Relaxed structures: Ni15RhAl16

A second Rh atom was put on Ni sites at different distances from the first, in Rh-doped NiAl. All runs used one cell of 32 atoms, in which the atoms and the lattice relaxed.

Ni15RhAl16 (Fm-3m), relaxed in r2SCAN:
{"group": "Fm-3m", "cell": {"a": 11.49}, "sites": [["Al", "32f", 0.1244, 0.1244, 0.3756], ["Al", "32f", 0.1271, 0.1271, 0.1271], ["Ni", "4b", 0, 0, 0.5], ["Ni", "8c", 0.25, 0.25, 0.25], ["Ni", "24d", 0, 0.25, 0.25], ["Ni", "24e", 0, 0, 0.2484], ["Rh", "4a", 0, 0, 0]]}

Ni15RhAl16 (Fm-3m), relaxed in PBEsol:
{"group": "Fm-3m", "cell": {"a": 11.484}, "sites": [["Al", "32f", 0.1244, 0.1244, 0.3756], ["Al", "32f", 0.1271, 0.1271, 0.1271], ["Ni", "4b", 0, 0, 0.5], ["Ni", "8c", 0.25, 0.25, 0.25], ["Ni", "24d", 0, 0.25, 0.25], ["Ni", "24e", 0, 0, 0.2483], ["Rh", "4a", 0, 0, 0]]}

Ni15RhAl16 (Fm-3m), relaxed in r2SCAN+rVV10:
{"group": "Fm-3m", "cell": {"a": 11.466}, "sites": [["Al", "32f", 0.1244, 0.1244, 0.3756], ["Al", "32f", 0.1271, 0.1271, 0.1271], ["Ni", "4b", 0, 0, 0.5], ["Ni", "8c", 0.25, 0.25, 0.25], ["Ni", "24d", 0, 0.25, 0.25], ["Ni", "24e", 0, 0, 0.2484], ["Rh", "4a", 0, 0, 0]]}

Ni7RhAl8 (I4/mmm), close pair, relaxed in r2SCAN:
{"group": "I4/mmm", "cell": {"a": 8.145, "c": 11.535}, "sites": [["Al", "8i", 0, 0.2481, 0], ["Al", "8j", 0, 0.257, 0.5], ["Al", "16n", 0, 0.253, 0.2472], ["Ni", "4e", 0, 0, 0.126], ["Ni", "8g", 0, 0.5, 0.1249], ["Ni", "16m", 0.2483, 0.2483, 0.3751], ["Rh", "4e", 0, 0, 0.3745]]}

Ni7RhAl8 (I4/mmm), close pair, relaxed in PBEsol:
{"group": "I4/mmm", "cell": {"a": 8.139, "c": 11.53}, "sites": [["Al", "8i", 0, 0.248, 0], ["Al", "8j", 0, 0.2569, 0.5], ["Al", "16n", 0, 0.2529, 0.2472], ["Ni", "4e", 0, 0, 0.1263], ["Ni", "8g", 0, 0.5, 0.125], ["Ni", "16m", 0.2483, 0.2483, 0.3751], ["Rh", "4e", 0, 0, 0.3746]]}

Ni7RhAl8 (Cmmm), middle pair, relaxed in r2SCAN:
{"group": "Cmmm", "cell": {"a": 8.159, "b": 11.511, "c": 4.075}, "sites": [["Al", "4j", 0, 0.1291, 0.5], ["Al", "4j", 0, 0.3761, 0.5], ["Al", "8p", 0.2448, 0.3736, 0], ["Ni", "2b", 0, 0.5, 0], ["Ni", "4f", 0.25, 0.25, 0.5], ["Ni", "4h", 0.2475, 0, 0.5], ["Ni", "4i", 0, 0.2484, 0], ["Rh", "2a", 0, 0, 0]]}

Ni7RhAl8 (Cmmm), middle pair, relaxed in PBEsol:
{"group": "Cmmm", "cell": {"a": 8.155, "b": 11.5, "c": 4.074}, "sites": [["Al", "4j", 0, 0.1291, 0.5], ["Al", "4j", 0, 0.3761, 0.5], ["Al", "8p", 0.2448, 0.3737, 0], ["Ni", "2b", 0, 0.5, 0], ["Ni", "4f", 0.25, 0.25, 0.5], ["Ni", "4h", 0.2473, 0, 0.5], ["Ni", "4i", 0, 0.2483, 0], ["Rh", "2a", 0, 0, 0]]}

Ni7RhAl8 (Fd-3m), far pair, relaxed in r2SCAN:
{"group": "Fd-3m", "origin": 2, "cell": {"a": 11.527}, "sites": [["Al", "16c", 0, 0, 0], ["Al", "16d", 0, 0, 0.5], ["Al", "32e", 0.0026, 0.0026, 0.7474], ["Ni", "8b", 0.125, 0.125, 0.625], ["Ni", "48f", 0.1235, 0.375, 0.375], ["Rh", "8a", 0.125, 0.125, 0.125]]}

Ni7RhAl8 (Fd-3m), far pair, relaxed in PBEsol:
{"group": "Fd-3m", "origin": 2, "cell": {"a": 11.52}, "sites": [["Al", "16c", 0, 0, 0], ["Al", "16d", 0, 0, 0.5], ["Al", "32e", 0.0026, 0.0026, 0.7474], ["Ni", "8b", 0.125, 0.125, 0.625], ["Ni", "48f", 0.1234, 0.375, 0.375], ["Rh", "8a", 0.125, 0.125, 0.125]]}

Ni7RhAl8 (Fd-3m), far pair, relaxed in r2SCAN+rVV10:
{"group": "Fd-3m", "origin": 2, "cell": {"a": 11.503}, "sites": [["Al", "16c", 0, 0, 0], ["Al", "16d", 0, 0, 0.5], ["Al", "32e", 0.0026, 0.0026, 0.7474], ["Ni", "8b", 0.125, 0.125, 0.625], ["Ni", "48f", 0.1235, 0.375, 0.375], ["Rh", "8a", 0.125, 0.125, 0.125]]}
